Relaxed structures: GaAlN2

In GaAlN2, a fraction x of the N atoms was replaced by As. Every composition used one cell of 12 atoms with 6 of these sites, and the atoms and the lattice relaxed.

Ga3Al3As2N4 (Cm), relaxed in PBEsol (VASP):
{"group": "Cm", "cell": {"a": 5.878, "b": 10.324, "c": 5.497, "beta": 90.27}, "sites": [["Al", "2a", 0.0755, 0, 0.4318], ["Al", "4b", 0.4777, 0.1967, 0.5247], ["As", "2a", 0.0073, 0, 0.872], ["As", "2a", 0.1599, 0.5, 0.3818], ["Ga", "2a", 0.1012, 0.5, 0.9475], ["Ga", "4b", 0.1853, 0.1934, 0.0253], ["N", "4b", 0.1799, 0.1769, 0.3861], ["N", "4b", 0.4852, 0.1778, 0.8723]]}

GaAlAsN (Cm), relaxed in PBEsol (VASP):
{"group": "Cm", "cell": {"a": 6.183, "b": 10.577, "c": 5.763, "beta": 90.48}, "sites": [["Al", "2a", 0.1139, 0.5, 0.5349], ["Al", "4b", 0.2075, 0.1986, 0.4499], ["As", "2a", 0.4922, 0.5, 0.3834], ["As", "4b", 0.1694, 0.1737, 0.8703], ["Ga", "2a", 0.4415, 0.5, 0.9658], ["Ga", "4b", 0.0168, 0.3573, 0.0405], ["N", "2a", 0.1395, 0.5, 0.8723], ["N", "4b", 0.0127, 0.3425, 0.3861]]}
